Relaxed structures: Ba2ZrSnO6

In Ba2ZrSnO6, every Sn atom was replaced by Ge or Pb. Each began in the structure of Ba2ZrSnO6, and the atoms and the lattice relaxed within its symmetry.

Ba2ZrSnO6 (I4/m), relaxed in PBEsol:
{"group": "I4/m", "cell": {"a": 5.866, "c": 8.297}, "sites": [["Ba", "4d", 0, 0.5, 0.25], ["O", "4e", 0, 0, 0.2507], ["O", "8h", 0.2478, 0.7493, 0.5], ["Sn", "2b", 0, 0, 0.5], ["Zr", "2a", 0, 0, 0]]}

Ba2ZrSnO6 (started in I4/m), relaxed in r2SCAN+rVV10:
{"group": "Fm-3m", "cell": {"a": 8.307}, "sites": [["Ba", "8c", 0.25, 0.25, 0.25], ["O", "24e", 0, 0, 0.2515], ["Sn", "4b", 0, 0, 0.5], ["Zr", "4a", 0, 0, 0]]}

Ba2ZrGeO6 (Fm-3m), relaxed in PBEsol:
{"group": "Fm-3m", "cell": {"a": 8.053}, "sites": [["Ba", "8c", 0.25, 0.25, 0.25], ["Ge", "4b", 0, 0, 0.5], ["O", "24e", 0, 0, 0.2599], ["Zr", "4a", 0, 0, 0]]}

Ba2ZrGeO6 (Fm-3m), relaxed in r2SCAN+rVV10:
{"group": "Fm-3m", "cell": {"a": 8.064}, "sites": [["Ba", "8c", 0.25, 0.25, 0.25], ["Ge", "4b", 0, 0, 0.5], ["O", "24e", 0, 0, 0.2607], ["Zr", "4a", 0, 0, 0]]}

Ba2ZrPbO6 (I4/m), relaxed in r2SCAN+rVV10:
{"group": "I4/m", "cell": {"a": 5.96, "c": 8.488}, "sites": [["Ba", "4d", 0, 0.5, 0.25], ["O", "4e", 0, 0, 0.2455], ["O", "8h", 0.2174, 0.2739, 0], ["Pb", "2b", 0, 0, 0.5], ["Zr", "2a", 0, 0, 0]]}

Ba2ZrGeO6 (Fm-3m), held on the lattice of Ba2ZrSnO6, relaxed in PBEsol:
{"group": "Fm-3m", "cell": {"a": 8.296}, "sites": [["Ba", "8c", 0.25, 0.25, 0.25], ["Ge", "4b", 0, 0, 0.5], ["O", "24e", 0, 0, 0.259], ["Zr", "4a", 0, 0, 0]]}

Ba2ZrGeO6 (Fm-3m), held on the lattice of Ba2ZrSnO6, relaxed in r2SCAN+rVV10:
{"group": "Fm-3m", "cell": {"a": 8.307}, "sites": [["Ba", "8c", 0.25, 0.25, 0.25], ["Ge", "4b", 0, 0, 0.5], ["O", "24e", 0, 0, 0.26], ["Zr", "4a", 0, 0, 0]]}
